Relaxed structures from a DFT study of I on S's site in MoS2 (P63/mmc)

They can include metastable forms and reference structures, such as a clean host or a free molecule. Learned potentials proposed many of the starting structures, and made any amorphous part.

A periodic cell (IMo18S35, charge +1), relaxed in r2SCAN+rVV10:
54
Lattice="9.5196 0 0 4.7598 8.2442 0 0 0 12.4361" pbc="T T T"
S 1.587 0.916 1.536
S 4.762 0.913 1.533
S 7.937 0.915 1.536
S 3.179 3.663 1.533
S 6.347 3.663 1.532
S 9.522 3.661 1.536
S 4.763 6.408 1.532
S 7.936 6.411 1.533
S 11.108 6.41 1.533
Mo 3.175 1.829 3.085
Mo 6.34 1.829 3.084
Mo 9.517 1.825 3.091
Mo 4.759 4.574 3.089
Mo 7.927 4.576 3.084
Mo 11.109 4.575 3.085
Mo 6.344 7.317 3.085
Mo 9.517 7.321 3.088
Mo 12.692 7.316 3.084
S 1.601 0.907 4.63
S 4.763 0.915 4.639
S 7.924 0.906 4.63
S 3.179 3.663 4.64
S 6.348 3.663 4.64
S 9.521 3.676 4.63
S 4.764 6.408 4.641
S 7.935 6.409 4.639
S 11.11 6.408 4.639
I 9.521 1.833 7.38
S 3.21 1.829 7.81
S 6.307 1.829 7.811
S 4.758 4.576 7.817
S 7.908 4.616 7.806
S 11.125 4.61 7.81
S 6.367 7.284 7.805
S 9.52 7.325 7.821
S 12.673 7.289 7.81
Mo 1.631 0.889 9.34
Mo 7.899 0.893 9.341
Mo 9.521 3.713 9.342
Mo 4.763 0.915 9.374
Mo 3.173 3.662 9.369
Mo 6.355 3.663 9.367
Mo 4.765 6.417 9.367
Mo 7.939 6.414 9.378
Mo 11.108 6.412 9.376
S 9.52 1.827 10.829
S 3.162 1.821 10.923
S 6.356 1.823 10.921
S 4.761 4.576 10.918
S 7.941 4.573 10.924
S 11.095 4.57 10.924
S 6.348 7.332 10.924
S 9.52 7.325 10.936
S 12.692 7.334 10.922

A periodic cell (IMo18S35, charge -1, atomic moments summing to 1.7 μB), relaxed in r2SCAN+rVV10:
54
Lattice="9.5196 0 0 4.7598 8.2442 0 0 0 12.4361" pbc="T T T"
S 1.59 0.914 1.51
S 4.763 0.911 1.512
S 7.936 0.913 1.508
S 3.173 3.664 1.514
S 6.349 3.664 1.514
S 9.524 3.663 1.513
S 4.763 6.408 1.518
S 7.933 6.41 1.514
S 11.108 6.41 1.514
Mo 3.174 1.831 3.063
Mo 6.346 1.828 3.064
Mo 9.518 1.824 3.068
Mo 4.756 4.57 3.071
Mo 7.931 4.578 3.066
Mo 11.106 4.576 3.068
Mo 6.345 7.322 3.067
Mo 9.516 7.321 3.071
Mo 12.692 7.322 3.065
S 1.602 0.91 4.611
S 4.763 0.915 4.625
S 7.926 0.909 4.614
S 3.171 3.661 4.628
S 6.353 3.66 4.626
S 9.522 3.67 4.616
S 4.761 6.411 4.628
S 7.933 6.409 4.625
S 11.109 6.411 4.627
I 9.521 1.823 7.306
S 3.194 1.821 7.837
S 6.325 1.816 7.829
S 4.763 4.582 7.827
S 7.913 4.611 7.82
S 11.111 4.597 7.836
S 6.366 7.292 7.82
S 9.514 7.321 7.841
S 12.673 7.304 7.822
Mo 1.643 0.866 9.391
Mo 4.766 0.914 9.39
Mo 7.895 0.88 9.384
Mo 3.187 3.67 9.377
Mo 6.355 3.665 9.376
Mo 9.504 3.742 9.395
Mo 4.762 6.42 9.378
Mo 7.929 6.408 9.402
Mo 11.111 6.412 9.392
S 3.178 1.837 10.943
S 6.349 1.831 10.942
S 9.525 1.836 10.853
S 4.764 4.58 10.929
S 7.915 4.585 10.95
S 11.116 4.575 10.942
S 12.692 7.321 10.948
S 6.347 7.314 10.952
S 9.521 7.324 10.952

A periodic cell (IMo18S35, charge -3), relaxed in r2SCAN+rVV10:
54
Lattice="9.5196 0 0 4.7598 8.2442 0 0 0 12.4361" pbc="T T T"
S 1.594 0.914 1.508
S 4.771 0.907 1.516
S 7.93 0.905 1.503
S 3.159 3.66 1.514
S 6.357 3.669 1.516
S 9.527 3.662 1.516
S 4.768 6.406 1.527
S 7.923 6.409 1.516
S 11.11 6.412 1.511
Mo 3.178 1.834 3.066
Mo 6.355 1.836 3.068
Mo 9.515 1.816 3.072
Mo 4.749 4.559 3.075
Mo 7.939 4.581 3.072
Mo 11.101 4.583 3.076
Mo 6.345 7.332 3.077
Mo 9.516 7.317 3.076
Mo 12.694 7.325 3.071
S 1.606 0.92 4.625
S 4.768 0.913 4.639
S 7.924 0.908 4.628
S 3.157 3.656 4.639
S 6.361 3.662 4.637
S 9.525 3.663 4.632
S 4.761 6.408 4.643
S 7.926 6.409 4.639
S 11.108 6.419 4.644
I 9.514 1.82 7.272
S 3.174 1.812 7.845
S 6.324 1.786 7.837
S 7.886 4.602 7.803
S 6.35 7.285 7.813
S 12.648 7.299 7.811
S 4.758 4.585 7.852
S 11.086 4.575 7.851
S 9.496 7.312 7.853
Mo 1.635 0.839 9.405
Mo 7.884 0.845 9.406
Mo 4.75 0.912 9.403
Mo 6.364 3.643 9.392
Mo 3.174 3.655 9.387
Mo 9.45 3.757 9.411
Mo 4.731 6.446 9.395
Mo 7.899 6.385 9.411
Mo 11.1 6.395 9.401
S 9.511 1.836 10.851
S 4.754 4.581 10.932
S 3.162 1.835 10.956
S 6.338 1.809 10.965
S 7.886 4.591 10.978
S 11.098 4.553 10.952
S 6.339 7.301 10.974
S 9.504 7.312 10.965
S 12.657 7.307 10.98

A periodic cell (IMo18S35, charge -2, atomic moments summing to 0.9 μB), relaxed in r2SCAN+rVV10:
54
Lattice="9.5196 0 0 4.7598 8.2442 0 0 0 12.4361" pbc="T T T"
S 1.595 0.915 1.502
S 4.761 0.907 1.512
S 7.933 0.915 1.497
S 3.169 3.663 1.508
S 6.356 3.66 1.512
S 9.525 3.663 1.512
S 4.761 6.407 1.523
S 7.927 6.409 1.51
S 11.108 6.407 1.51
Mo 3.171 1.841 3.062
Mo 6.352 1.827 3.064
Mo 9.518 1.817 3.065
Mo 4.754 4.557 3.07
Mo 7.932 4.581 3.065
Mo 11.11 4.578 3.068
Mo 6.347 7.33 3.066
Mo 9.514 7.313 3.071
Mo 12.685 7.336 3.062
S 1.606 0.914 4.615
S 4.76 0.911 4.63
S 7.927 0.912 4.619
S 3.165 3.661 4.635
S 6.362 3.655 4.63
S 9.524 3.666 4.621
S 4.76 6.411 4.626
S 7.927 6.409 4.628
S 11.112 6.412 4.632
I 9.527 1.837 7.276
S 3.188 1.821 7.832
S 6.333 1.807 7.821
S 4.767 4.586 7.838
S 7.911 4.608 7.814
S 11.116 4.594 7.83
S 6.372 7.302 7.819
S 9.509 7.316 7.844
S 12.666 7.315 7.815
Mo 1.649 0.871 9.397
Mo 4.764 0.917 9.389
Mo 7.883 0.878 9.396
Mo 6.364 3.645 9.38
Mo 3.186 3.663 9.377
Mo 9.508 3.746 9.39
Mo 4.757 6.442 9.381
Mo 7.924 6.4 9.406
Mo 11.114 6.407 9.392
S 9.522 1.839 10.85
S 4.768 4.586 10.922
S 11.12 4.573 10.946
S 3.179 1.837 10.95
S 6.343 1.826 10.954
S 7.915 4.583 10.954
S 6.352 7.315 10.956
S 9.519 7.321 10.952
S 12.685 7.32 10.957

A periodic cell (IMo18S35, atomic moments summing to 0.8 μB), relaxed in r2SCAN+rVV10:
54
Lattice="9.5196 0 0 4.7598 8.2442 0 0 0 12.4361" pbc="T T T"
S 1.589 0.915 1.524
S 4.761 0.912 1.526
S 7.936 0.915 1.523
S 3.178 3.664 1.525
S 6.349 3.663 1.524
S 9.524 3.661 1.528
S 4.762 6.407 1.526
S 7.935 6.41 1.524
S 11.106 6.409 1.524
Mo 3.172 1.831 3.077
Mo 6.343 1.827 3.077
Mo 9.517 1.823 3.08
Mo 4.759 4.57 3.082
Mo 7.928 4.576 3.076
Mo 11.11 4.575 3.078
Mo 6.345 7.319 3.075
Mo 9.516 7.319 3.081
Mo 12.689 7.319 3.074
S 1.6 0.906 4.622
S 4.761 0.914 4.634
S 7.925 0.905 4.619
S 3.176 3.662 4.637
S 6.352 3.661 4.635
S 9.522 3.672 4.625
S 4.763 6.409 4.634
S 7.933 6.409 4.633
S 11.111 6.409 4.634
I 9.524 1.861 7.339
S 3.194 1.826 7.819
S 6.321 1.819 7.815
S 4.763 4.575 7.825
S 7.907 4.615 7.811
S 11.13 4.61 7.814
S 6.369 7.295 7.821
S 9.514 7.322 7.831
S 12.672 7.306 7.819
Mo 9.525 3.72 9.343
Mo 1.641 0.887 9.373
Mo 4.761 0.917 9.38
Mo 7.885 0.893 9.379
Mo 3.177 3.663 9.371
Mo 6.357 3.653 9.371
Mo 4.763 6.418 9.371
Mo 7.935 6.409 9.39
Mo 11.111 6.413 9.382
S 9.52 1.831 10.843
S 3.168 1.826 10.937
S 6.343 1.825 10.94
S 4.764 4.576 10.919
S 7.936 4.57 10.928
S 11.1 4.571 10.928
S 6.348 7.317 10.935
S 9.518 7.323 10.94
S 12.692 7.323 10.934

A periodic cell (IMo38S75, charge +1), relaxed in r2SCAN+rVV10:
114
Lattice="-11.1062 -8.2442 0 1.5866 -13.7404 0 -3.1732 -5.4962 12.4361" pbc="T T T"
S -7.932 -21.071 1.548
S -9.52 -18.319 1.547
S -6.341 -18.318 1.547
S -0.003 -12.826 1.547
S -11.107 -10.084 1.549
S -1.593 -10.074 1.548
S -7.931 -15.568 1.55
S -4.76 -15.572 1.555
S -1.591 -15.577 1.552
S -9.52 -12.827 1.556
S -6.347 -12.826 1.555
S -3.18 -12.825 1.552
S -7.931 -10.082 1.552
S -4.762 -10.076 1.556
S -6.342 -7.33 1.553
S -3.175 -7.328 1.557
S -0.003 -7.324 1.552
S -4.759 -4.581 1.557
S -1.588 -4.582 1.557
Mo -9.521 -20.153 3.1
Mo -6.341 -20.15 3.1
Mo -7.928 -17.401 3.099
Mo -4.759 -17.404 3.11
Mo -9.52 -14.658 3.109
Mo -6.346 -14.656 3.111
Mo -3.174 -14.657 3.109
Mo -0.002 -14.664 3.1
Mo -11.107 -11.911 3.111
Mo -7.934 -11.911 3.111
Mo -4.763 -11.909 3.111
Mo -1.594 -11.906 3.1
Mo -9.52 -9.168 3.101
Mo -6.349 -9.161 3.11
Mo -3.176 -9.16 3.111
Mo -0.006 -9.157 3.1
Mo -4.76 -6.413 3.112
Mo -1.588 -6.412 3.112
Mo -3.175 -3.666 3.112
S -7.921 -21.077 4.642
S -9.52 -18.306 4.641
S -0.014 -12.832 4.642
S -6.346 -18.32 4.661
S -3.174 -18.32 4.668
S -11.108 -15.574 4.664
S -7.932 -15.574 4.663
S -4.758 -15.572 4.666
S -1.586 -15.573 4.663
S -9.52 -12.828 4.666
S -6.348 -12.825 4.668
S -3.175 -12.823 4.663
S -11.107 -10.078 4.662
S -7.936 -10.079 4.664
S -4.763 -10.076 4.667
S -1.588 -10.077 4.662
S -6.348 -7.327 4.664
S -3.174 -7.329 4.668
S -1.587 -4.581 4.668
I -9.521 -20.152 7.394
S -11.137 -22.946 7.811
S -6.293 -20.155 7.811
S -11.132 -17.355 7.811
S -7.909 -17.357 7.812
S -4.759 -17.406 7.819
S -1.597 -17.414 7.82
S -3.188 -14.665 7.82
S -12.698 -14.644 7.82
S -9.521 -14.641 7.82
S -6.344 -14.648 7.821
S -11.109 -11.909 7.819
S -7.928 -11.916 7.821
S -4.77 -11.91 7.821
S -1.641 -11.91 7.811
S -9.492 -9.206 7.811
S -6.333 -9.169 7.82
S -3.174 -9.158 7.819
S -4.749 -6.416 7.82
Mo -11.154 -21.096 9.344
Mo -7.884 -21.098 9.345
Mo -9.521 -18.261 9.346
Mo -9.521 -23.814 9.369
Mo -12.692 -18.32 9.369
Mo -6.348 -18.322 9.369
Mo -3.176 -18.327 9.378
Mo -11.111 -15.552 9.377
Mo -7.931 -15.555 9.378
Mo -4.766 -15.576 9.378
Mo -1.602 -15.585 9.377
Mo -12.698 -12.819 9.378
Mo -9.52 -12.817 9.378
Mo -6.347 -12.824 9.382
Mo -3.19 -12.83 9.377
Mo -7.92 -10.088 9.378
Mo -4.755 -10.08 9.378
Mo -6.329 -7.335 9.377
Mo -3.168 -7.327 9.378
S -9.52 -20.152 10.828
S -11.116 -22.897 10.922
S -7.926 -22.897 10.923
S -12.693 -20.162 10.922
S -6.345 -20.162 10.923
S -11.1 -17.398 10.923
S -7.941 -17.399 10.923
S -4.768 -17.412 10.931
S -1.594 -17.409 10.936
S -6.346 -14.655 10.939
S -3.183 -14.662 10.935
S -12.695 -14.648 10.937
S -9.522 -14.646 10.936
S -11.109 -11.898 10.93
S -7.933 -11.91 10.939
S -4.762 -11.909 10.939
S -6.338 -9.165 10.936
S -3.164 -9.164 10.931
S -4.754 -6.416 10.937

A periodic cell (IMo38S75, charge -1, atomic moments summing to 1.7 μB), relaxed in r2SCAN+rVV10:
114
Lattice="-11.1062 -8.2442 0 1.5866 -13.7404 0 -3.1732 -5.4962 12.4361" pbc="T T T"
S -7.928 -21.071 1.548
S -9.521 -18.314 1.547
S -0.006 -12.828 1.548
S -6.339 -18.316 1.557
S -7.93 -15.563 1.56
S -4.761 -15.57 1.567
S -1.592 -15.579 1.563
S -9.519 -12.825 1.57
S -6.347 -12.825 1.569
S -3.183 -12.826 1.563
S -11.107 -10.085 1.557
S -7.928 -10.082 1.563
S -4.762 -10.076 1.569
S -1.595 -10.072 1.557
S -6.338 -7.33 1.564
S -3.174 -7.326 1.571
S -0.004 -7.32 1.563
S -4.758 -4.58 1.57
S -1.589 -4.581 1.571
Mo -9.52 -20.152 3.1
Mo -6.342 -20.151 3.107
Mo -7.929 -17.4 3.106
Mo -4.758 -17.402 3.123
Mo -9.52 -14.657 3.123
Mo -6.345 -14.656 3.125
Mo -3.175 -14.656 3.123
Mo -0.002 -14.662 3.107
Mo -11.106 -11.911 3.125
Mo -7.933 -11.91 3.126
Mo -4.763 -11.908 3.126
Mo -1.592 -11.907 3.107
Mo -9.519 -9.165 3.107
Mo -6.347 -9.161 3.124
Mo -3.176 -9.159 3.124
Mo -0.005 -9.157 3.107
Mo -4.759 -6.411 3.127
Mo -1.588 -6.412 3.127
Mo -3.174 -3.666 3.127
S -7.922 -21.074 4.645
S -9.519 -18.307 4.644
S -0.011 -12.83 4.645
S -6.351 -18.321 4.673
S -3.175 -18.319 4.685
S -11.106 -15.576 4.678
S -7.933 -15.575 4.678
S -4.759 -15.571 4.683
S -1.584 -15.57 4.679
S -9.52 -12.827 4.683
S -6.347 -12.825 4.685
S -3.172 -12.822 4.678
S -11.106 -10.071 4.673
S -7.937 -10.075 4.678
S -4.761 -10.075 4.683
S -1.583 -10.079 4.673
S -6.35 -7.326 4.679
S -3.174 -7.329 4.685
S -1.587 -4.58 4.685
I -9.52 -20.152 7.329
S -11.13 -22.929 7.843
S -6.312 -20.158 7.844
S -11.122 -17.371 7.842
S -7.921 -17.371 7.844
S -4.758 -17.402 7.84
S -1.591 -17.408 7.839
S -12.697 -14.652 7.839
S -9.52 -14.652 7.844
S -6.345 -14.652 7.844
S -3.179 -14.658 7.844
S -11.107 -11.912 7.841
S -7.932 -11.914 7.844
S -4.768 -11.908 7.844
S -1.625 -11.913 7.844
S -9.499 -9.19 7.843
S -6.345 -9.164 7.844
S -3.179 -9.158 7.84
S -4.757 -6.413 7.839
Mo -9.522 -23.822 9.394
Mo -11.174 -21.108 9.411
Mo -7.868 -21.109 9.41
Mo -12.7 -18.316 9.393
Mo -6.342 -18.317 9.394
Mo -3.173 -18.321 9.397
Mo -9.523 -18.243 9.41
Mo -11.114 -15.561 9.402
Mo -7.929 -15.561 9.404
Mo -4.76 -15.573 9.399
Mo -1.595 -15.583 9.403
Mo -12.695 -12.825 9.397
Mo -9.522 -12.826 9.399
Mo -6.348 -12.824 9.402
Mo -3.187 -12.824 9.404
Mo -7.928 -10.087 9.405
Mo -4.762 -10.075 9.399
Mo -6.335 -7.329 9.403
Mo -3.175 -7.326 9.396
S -9.521 -20.153 10.872
S -11.113 -22.918 10.962
S -7.93 -22.918 10.963
S -12.712 -20.147 10.962
S -6.33 -20.148 10.962
S -11.122 -17.391 10.962
S -7.921 -17.393 10.962
S -4.76 -17.406 10.951
S -1.59 -17.411 10.956
S -12.699 -14.651 10.955
S -9.522 -14.652 10.958
S -6.343 -14.653 10.959
S -3.179 -14.659 10.958
S -11.109 -11.91 10.951
S -7.935 -11.915 10.959
S -4.767 -11.905 10.959
S -6.344 -9.162 10.959
S -3.175 -9.158 10.951
S -4.755 -6.411 10.956

A periodic cell (IMo38S75, atomic moments summing to 0.8 μB), relaxed in r2SCAN+rVV10:
114
Lattice="-11.1062 -8.2442 0 1.5866 -13.7404 0 -3.1732 -5.4962 12.4361" pbc="T T T"
S -7.93 -21.071 1.546
S -9.521 -18.317 1.549
S -0.005 -12.827 1.546
S -6.341 -18.318 1.551
S -7.93 -15.567 1.555
S -4.761 -15.572 1.56
S -1.592 -15.58 1.555
S -9.52 -12.827 1.561
S -6.347 -12.826 1.56
S -3.181 -12.826 1.556
S -11.107 -10.086 1.551
S -7.929 -10.083 1.555
S -4.762 -10.076 1.561
S -1.594 -10.074 1.552
S -6.342 -7.33 1.557
S -3.175 -7.328 1.562
S -0.004 -7.324 1.557
S -4.759 -4.582 1.562
S -1.589 -4.582 1.562
Mo -9.52 -20.155 3.099
Mo -6.342 -20.15 3.104
Mo -7.926 -17.4 3.103
Mo -4.758 -17.404 3.116
Mo -9.519 -14.657 3.115
Mo -6.346 -14.655 3.117
Mo -3.173 -14.656 3.115
Mo -0.002 -14.663 3.1
Mo -11.106 -11.911 3.116
Mo -7.933 -11.91 3.116
Mo -4.761 -11.907 3.117
Mo -1.593 -11.906 3.104
Mo -9.518 -9.167 3.1
Mo -6.347 -9.161 3.115
Mo -3.175 -9.159 3.116
Mo -0.007 -9.157 3.104
Mo -4.759 -6.412 3.118
Mo -1.588 -6.411 3.119
Mo -3.174 -3.665 3.118
S -7.921 -21.08 4.639
S -9.52 -18.308 4.643
S -0.013 -12.836 4.64
S -6.347 -18.322 4.667
S -3.174 -18.321 4.675
S -11.107 -15.576 4.67
S -7.931 -15.575 4.669
S -4.759 -15.573 4.673
S -1.585 -15.573 4.669
S -9.52 -12.828 4.673
S -6.347 -12.825 4.675
S -3.174 -12.823 4.67
S -11.107 -10.076 4.666
S -7.936 -10.078 4.669
S -4.762 -10.075 4.674
S -1.587 -10.078 4.668
S -6.349 -7.328 4.671
S -3.175 -7.33 4.675
S -1.588 -4.581 4.675
I -9.531 -20.129 7.359
S -11.139 -22.93 7.838
S -6.304 -20.153 7.827
S -11.135 -17.358 7.824
S -7.907 -17.358 7.827
S -4.759 -17.404 7.835
S -1.594 -17.408 7.835
S -3.183 -14.659 7.836
S -12.698 -14.644 7.831
S -9.52 -14.644 7.833
S -6.343 -14.647 7.836
S -11.108 -11.907 7.833
S -7.93 -11.911 7.837
S -4.769 -11.907 7.838
S -1.635 -11.905 7.824
S -9.49 -9.185 7.84
S -6.338 -9.163 7.839
S -3.177 -9.156 7.833
S -4.753 -6.413 7.835
Mo -9.521 -23.818 9.386
Mo -11.178 -21.086 9.386
Mo -7.861 -21.09 9.4
Mo -12.695 -18.319 9.383
Mo -9.525 -18.262 9.357
Mo -6.347 -18.323 9.386
Mo -3.176 -18.324 9.393
Mo -11.113 -15.557 9.39
Mo -7.93 -15.559 9.392
Mo -4.764 -15.572 9.393
Mo -1.601 -15.582 9.396
Mo -12.696 -12.822 9.391
Mo -9.523 -12.821 9.392
Mo -6.349 -12.824 9.396
Mo -3.188 -12.825 9.394
Mo -7.923 -10.085 9.398
Mo -4.758 -10.076 9.394
Mo -6.333 -7.329 9.396
Mo -3.17 -7.325 9.392
S -11.113 -22.906 10.944
S -7.928 -22.91 10.949
S -9.52 -20.152 10.853
S -11.102 -17.398 10.937
S -7.939 -17.4 10.938
S -4.765 -17.406 10.945
S -12.694 -14.649 10.95
S -9.522 -14.649 10.948
S -11.109 -11.901 10.944
S -3.167 -9.159 10.945
S -12.706 -20.152 10.953
S -6.329 -20.151 10.958
S -1.591 -17.408 10.95
S -6.347 -14.654 10.952
S -3.181 -14.658 10.951
S -7.934 -11.912 10.954
S -4.766 -11.905 10.952
S -6.338 -9.161 10.953
S -4.751 -6.412 10.951

A periodic cell (IMo18S35, charge +1), relaxed in HSE06:
54
Lattice="9.5196 0 0 4.7598 8.2442 0 0 0 12.4361" pbc="T T T"
S 1.586 0.915 1.556
S 4.76 0.912 1.552
S 7.936 0.914 1.555
S 3.178 3.662 1.552
S 6.346 3.662 1.551
S 9.521 3.66 1.555
S 4.761 6.407 1.551
S 7.934 6.41 1.552
S 11.106 6.409 1.552
Mo 3.175 1.829 3.085
Mo 6.34 1.828 3.084
Mo 9.517 1.825 3.091
Mo 4.758 4.574 3.089
Mo 7.926 4.576 3.084
Mo 11.108 4.575 3.085
Mo 6.344 7.317 3.085
Mo 9.517 7.321 3.088
Mo 12.692 7.316 3.084
S 1.599 0.906 4.611
S 4.761 0.914 4.62
S 7.922 0.905 4.611
S 3.177 3.662 4.621
S 6.347 3.662 4.621
S 9.52 3.675 4.611
S 4.762 6.407 4.622
S 7.933 6.408 4.621
S 11.109 6.407 4.62
I 9.523 1.834 7.399
S 3.211 1.83 7.829
S 6.309 1.83 7.83
S 4.76 4.577 7.836
S 7.91 4.617 7.825
S 11.127 4.611 7.829
S 6.368 7.285 7.824
S 9.521 7.326 7.84
S 12.674 7.29 7.829
Mo 1.631 0.889 9.34
Mo 7.899 0.893 9.341
Mo 9.521 3.714 9.342
Mo 4.763 0.915 9.374
Mo 3.173 3.662 9.369
Mo 6.355 3.663 9.367
Mo 4.765 6.417 9.367
Mo 7.94 6.414 9.378
Mo 11.108 6.412 9.376
S 9.521 1.829 10.81
S 3.163 1.822 10.905
S 6.358 1.824 10.902
S 4.763 4.577 10.9
S 7.942 4.575 10.905
S 11.096 4.571 10.905
S 6.35 7.333 10.905
S 9.522 7.327 10.917
S 12.694 7.335 10.903

A periodic cell (IMo18S35, charge -1, net moment 2 μB), relaxed in HSE06:
54
Lattice="9.5196 0 0 4.7598 8.2442 0 0 0 12.4361" pbc="T T T"
S 1.588 0.913 1.528
S 4.76 0.91 1.53
S 7.935 0.912 1.527
S 3.176 3.663 1.534
S 6.346 3.663 1.534
S 9.522 3.663 1.53
S 4.76 6.407 1.535
S 7.934 6.41 1.532
S 11.106 6.409 1.532
Mo 3.174 1.829 3.062
Mo 6.342 1.826 3.062
Mo 9.518 1.825 3.064
Mo 4.758 4.573 3.071
Mo 7.928 4.577 3.064
Mo 11.108 4.575 3.065
Mo 6.346 7.319 3.064
Mo 9.517 7.322 3.069
Mo 12.689 7.32 3.063
S 1.601 0.907 4.584
S 4.761 0.914 4.604
S 7.923 0.907 4.584
S 3.173 3.66 4.605
S 6.35 3.658 4.604
S 9.521 3.673 4.587
S 4.76 6.41 4.605
S 7.933 6.408 4.603
S 11.108 6.409 4.605
I 9.52 1.826 7.311
S 4.761 4.58 7.834
S 7.913 4.612 7.848
S 6.364 7.293 7.848
S 12.677 7.304 7.848
S 3.196 1.823 7.861
S 6.326 1.82 7.854
S 11.115 4.6 7.86
S 9.517 7.323 7.867
Mo 1.659 0.859 9.405
Mo 4.767 0.917 9.393
Mo 7.879 0.872 9.398
Mo 3.198 3.676 9.376
Mo 6.339 3.673 9.375
Mo 9.509 3.761 9.407
Mo 4.762 6.4 9.377
Mo 7.93 6.41 9.402
Mo 11.114 6.414 9.394
S 9.526 1.837 10.835
S 3.185 1.845 10.925
S 6.345 1.841 10.925
S 4.764 4.579 10.918
S 7.905 4.586 10.931
S 11.129 4.58 10.925
S 6.341 7.303 10.933
S 9.523 7.326 10.928
S 12.7 7.313 10.93

A periodic cell (IMo18S35, net moment 1 μB), relaxed in HSE06:
54
Lattice="9.5196 0 0 4.7598 8.2442 0 0 0 12.4361" pbc="T T T"
S 1.587 0.913 1.534
S 4.761 0.912 1.535
S 7.935 0.913 1.535
S 3.178 3.663 1.536
S 6.346 3.662 1.536
S 9.522 3.661 1.536
S 4.761 6.404 1.536
S 7.935 6.408 1.535
S 11.105 6.41 1.533
Mo 3.174 1.827 3.067
Mo 6.341 1.827 3.067
Mo 9.518 1.825 3.069
Mo 4.759 4.572 3.074
Mo 7.928 4.576 3.068
Mo 11.109 4.577 3.066
Mo 6.345 7.317 3.066
Mo 9.517 7.321 3.071
Mo 12.69 7.316 3.065
S 1.599 0.904 4.59
S 4.761 0.914 4.606
S 7.923 0.903 4.589
S 3.175 3.661 4.607
S 6.349 3.66 4.607
S 9.524 3.675 4.59
S 4.761 6.408 4.606
S 7.933 6.409 4.605
S 11.109 6.409 4.604
I 9.474 1.867 7.356
S 6.309 1.824 7.841
S 4.769 4.567 7.834
S 7.909 4.615 7.836
S 11.132 4.612 7.84
S 12.677 7.291 7.84
S 3.183 1.818 7.865
S 6.364 7.299 7.855
S 9.511 7.327 7.858
Mo 1.657 0.858 9.431
Mo 4.765 0.917 9.393
Mo 7.895 0.893 9.352
Mo 3.188 3.679 9.375
Mo 6.355 3.658 9.373
Mo 9.521 3.725 9.352
Mo 4.76 6.394 9.373
Mo 7.935 6.405 9.398
Mo 11.108 6.416 9.383
S 9.525 1.831 10.829
S 3.192 1.846 10.932
S 6.363 1.823 10.916
S 4.771 4.569 10.913
S 7.943 4.564 10.915
S 11.11 4.576 10.906
S 6.343 7.286 10.938
S 9.523 7.323 10.927
S 12.7 7.326 10.905

A periodic cell (IMo18S35, charge -3), relaxed in HSE06:
54
Lattice="9.5196 0 0 4.7598 8.2442 0 0 0 12.4361" pbc="T T T"
S 1.596 0.928 1.511
S 4.756 0.909 1.535
S 7.946 0.928 1.511
S 6.354 3.648 1.542
S 3.159 3.662 1.532
S 9.521 3.661 1.541
S 4.762 6.403 1.571
S 7.921 6.412 1.558
S 11.114 6.416 1.55
Mo 3.157 1.846 3.06
Mo 6.362 1.819 3.063
Mo 9.54 1.825 3.07
Mo 4.737 4.509 3.076
Mo 7.923 4.547 3.074
Mo 11.104 4.558 3.072
Mo 9.517 7.333 3.078
Mo 6.336 7.383 3.08
Mo 12.692 7.377 3.073
S 1.615 0.932 4.609
S 4.756 0.922 4.606
S 7.934 0.93 4.606
S 6.358 3.638 4.61
S 3.155 3.656 4.615
S 9.524 3.668 4.595
S 4.759 6.397 4.597
S 7.925 6.41 4.606
S 11.114 6.416 4.609
I 9.52 1.68 7.268
S 4.745 4.586 7.847
S 6.353 7.278 7.84
S 12.643 7.273 7.844
S 3.198 1.809 7.85
S 6.323 1.821 7.862
S 7.918 4.589 7.866
S 11.044 4.552 7.912
S 9.504 7.295 7.876
Mo 1.631 0.86 9.374
Mo 4.762 0.898 9.388
Mo 7.907 0.852 9.373
Mo 3.19 3.654 9.377
Mo 6.331 3.697 9.392
Mo 4.736 6.414 9.384
Mo 7.901 6.403 9.421
Mo 11.096 6.393 9.416
Mo 9.43 3.764 9.515
S 3.177 1.823 10.913
S 6.348 1.831 10.909
S 9.514 1.823 10.855
S 4.739 4.584 10.922
S 11.13 4.556 10.945
S 6.322 7.329 10.936
S 9.509 7.324 10.948
S 12.68 7.32 10.943
S 7.849 4.621 10.983

A periodic cell (IMo18S35, charge +1), relaxed in DD-RSH-CAM:
54
Lattice="9.5196 0 0 4.7598 8.2442 0 0 0 12.4361" pbc="T T T"
S 1.586 0.915 1.556
S 4.761 0.912 1.552
S 7.936 0.914 1.556
S 3.178 3.662 1.552
S 6.346 3.662 1.551
S 9.521 3.66 1.556
S 4.761 6.407 1.552
S 7.934 6.41 1.552
S 11.106 6.409 1.552
Mo 3.174 1.829 3.085
Mo 6.34 1.828 3.084
Mo 9.517 1.825 3.091
Mo 4.758 4.574 3.089
Mo 7.926 4.575 3.084
Mo 11.108 4.575 3.085
Mo 6.344 7.317 3.085
Mo 9.517 7.321 3.088
Mo 12.691 7.316 3.084
S 1.599 0.906 4.611
S 4.761 0.914 4.619
S 7.922 0.905 4.61
S 3.177 3.662 4.621
S 6.347 3.662 4.621
S 9.52 3.675 4.61
S 4.763 6.407 4.622
S 7.933 6.408 4.62
S 11.109 6.408 4.62
I 9.522 1.834 7.4
S 3.211 1.83 7.83
S 6.308 1.83 7.83
S 4.76 4.577 7.837
S 7.909 4.617 7.826
S 11.127 4.611 7.829
S 6.368 7.285 7.824
S 9.521 7.326 7.841
S 12.674 7.29 7.83
Mo 1.632 0.889 9.34
Mo 7.899 0.893 9.341
Mo 9.521 3.714 9.342
Mo 4.763 0.915 9.374
Mo 3.173 3.662 9.369
Mo 6.356 3.663 9.367
Mo 4.765 6.418 9.367
Mo 7.94 6.415 9.378
Mo 11.108 6.412 9.376
S 9.521 1.828 10.81
S 3.163 1.822 10.904
S 6.358 1.824 10.902
S 4.762 4.577 10.899
S 7.942 4.574 10.905
S 11.096 4.571 10.905
S 6.35 7.333 10.905
S 9.521 7.326 10.917
S 12.694 7.335 10.902
